Monoclinic TaNb5S4O4 from first principles

TaNb5S4O4 was derived from Nb3S2O2 (Pm; itself made from Nb3S4 by substitution) by replacing 16.7% of the Nb by Ta in an ordered pattern.

The geometry is from PBE (VASP, 520 eV cutoff) under symmetry constraints. Values from the machine-learned potential SevenNet-l3i5 follow a separate relaxation.

Computing times, on virtual CPUs of a shared server
Method | k-points | One run
PBE (VASP) | 4×10×4 | 3.3 min on 8 CPUs
SevenNet-l3i5 | n/a | 1 s on 1 CPU
One run is the wall time to compute the 14-atom cell from scratch, at fixed geometry with those k-points, plus any analysis of its bands, orbitals and charges, which differs between methods.

The density of states is a broadened average over interpolated bands, and can be 20% or more from the value at the Fermi level itself. The formation energy's elemental references include the S8 molecule.

data_TaNb5S4O4
_symmetry_space_group_name_H-M 'Pm'
_symmetry_Int_Tables_number 6
_cell_length_a 8.999
_cell_length_b 3.156
_cell_length_c 9.148
_cell_angle_alpha 90
_cell_angle_beta 114.36
_cell_angle_gamma 90
loop_
_atom_site_label
_atom_site_fract_x
_atom_site_fract_y
_atom_site_fract_z
O1 0.6737 0.5 0.6137
O2 0.607 0 0.8889
O3 0.0059 0.5 0.3851
O4 0.3367 0.5 0.6682
S1 0.0472 0 0.7514
S2 0.3452 0.5 0.0598
S3 0.2859 0 0.3494
S4 0.6904 0 0.3069
Ta1 0.3631 0 0.8679
Nb1 0.8855 0.5 0.5413
Nb2 0.494 0.5 0.3628
Nb3 0.5143 0 0.6186
Nb4 0.1338 0 0.5247
Nb5 0.6174 0.5 0.0613

Property | Method and value
Formation energy (eV/atom) | PBE gives −1.479, SevenNet-l3i5 gives −1.441
Volume per atom (Å³) | PBE gives 16.90, SevenNet-l3i5 gives 17.56
Density of states within 0.4 eV of E_F (states/eV per atom) | PBE gives 0.40

It has no band gap in PBE, and the states at the Fermi level are mainly Nb d.

At 0 K, SevenNet-l3i5 finds a vibration that is very soft or unstable.